Cubic NaFeGeO4 from first principles

The starting structure is that of NaAlSiO4 (P213), with Al replaced by Fe, and Si replaced by Ge.

Method
VASP relaxed the atoms and the lattice in PBE+U, with PBE PAW potentials (O, Na_pv, Fe_pv, Ge_d), a 520 eV cutoff, Gaussian smearing of 0.05 eV, U = 5.3 eV on Fe d and 3×3×3 k-points along the computed cell's own vectors. r2SCAN was run once at that geometry, with no U, from the same starting spins. The spins are collinear and spin–orbit coupling is left out, so no moment has an orbital part. An atom's moment is the part within a sphere round it, so the atoms' moments needn't add up to the cell's. In a test, such moments on V to Ni lay typically 0.2 to 0.4 μB from measured ordered moments. In a test, a search of spin orders like the one below ended with antiparallel spins for three in four known antiferromagnets, and with parallel ones for seven in eight ferromagnets.

Computing times, on virtual CPUs of a shared Intel Xeon server
Method | k-points | Work | Runs | Total CPU time
PBE+U (VASP) | 3×3×3 | 1 cell of 28 atoms, relaxed | 6 | 2 h
r2SCAN (VASP) | 3×3×3 | 1 cell of 28 atoms, fixed geometry | 1 | 49 min
A total includes any relaxation, mostly from another method's geometry, and further runs for band edges, spin states, other properties or references, whose cells and meshes can differ.

A machine-learned potential finds that the relaxed structure, once disturbed, distorts and gains about 18 meV per atom or more. The PBE+U formation energy is against the pure elements, each relaxed by the same method but with no U on Fe. It includes the fitted corrections of Wang et al. (2021) that the Materials Project uses: −0.687 eV for each O and −2.256 eV for each Fe. In a test on known compounds, such values lay typically 0.05 eV per atom from measured enthalpies, and over 0.18 in one case of ten. It doesn't show whether the crystal is stable against other compounds.

Structure
The crystal is cubic (P213). Its 28-atom cell in fractional coordinates:
a, b, c = 7.79, 7.79, 7.79 Å; α, β, γ = 90°, 90°, 90°
O 0.8745 0.3232 0.5102
O 0.3745 0.1768 0.4898
O 0.1255 0.8232 0.9898
O 0.1768 0.4898 0.3745
O 0.9898 0.1255 0.8232
O 0.4898 0.3745 0.1768
O 0.3232 0.5102 0.8745
O 0.5102 0.8745 0.3232
O 0.8232 0.9898 0.1255
O 0.6768 0.0102 0.6255
O 0.0102 0.6255 0.6768
O 0.6255 0.6768 0.0102
O 0.1537 0.1537 0.1537
O 0.3463 0.8463 0.6537
O 0.6537 0.3463 0.8463
O 0.8463 0.6537 0.3463
Na 0.2295 0.2705 0.7295
Na 0.2705 0.7295 0.2295
Na 0.7295 0.2295 0.2705
Na 0.7705 0.7705 0.7705
Fe 0.7096 0.7904 0.2096
Fe 0.7904 0.2096 0.7096
Fe 0.2096 0.7096 0.7904
Fe 0.2904 0.2904 0.2904
Ge 0.9759 0.5241 0.4759
Ge 0.5241 0.4759 0.9759
Ge 0.4759 0.9759 0.5241
Ge 0.0241 0.0241 0.0241

Spin moments in μB, in the same order of atoms:
PBE+U: 0.11 −0.11 −0.11 −0.10 0.11 −0.11 −0.10 0.11 0.10 0.10 −0.11 0.11 −0.13 −0.13 0.13 0.13 0.00 0.00 0.00 0.00 4.25 4.25 −4.25 −4.25 0.01 0.01 −0.01 −0.01
r2SCAN: 0.14 −0.14 −0.14 −0.13 0.14 −0.14 −0.13 0.14 0.13 0.13 −0.14 0.14 −0.17 −0.17 0.17 0.17 0.00 0.00 0.00 0.00 4.06 4.06 −4.06 −4.06 0.01 0.01 −0.01 −0.01

Results
Net spin moment of the 28-atom cell: PBE+U gives 0.00 μB, r2SCAN gives 0.00 μB
Formation energy: PBE+U gives −1.955 eV/atom
Volume: PBE+U gives 16.88 Å³ per atom

In PBE+U the state given has antiparallel spins that cancel, and a gap at the computed k-points. Its spins started with sizes of 5 μB on Fe. The crystal was first relaxed from a start with parallel spins, and two other patterns of signs were then tried at that geometry. The lower lay 12 meV per atom of Fe below the first state, so it was relaxed in its turn and is the one given. The first had parallel spins, with a net moment of 20.00 μB for this cell. An order that wasn't tried may lie lower. The relaxation kept the symmetry of the atoms and their starting spins. Any distortions of under 0.02 Å were then averaged out.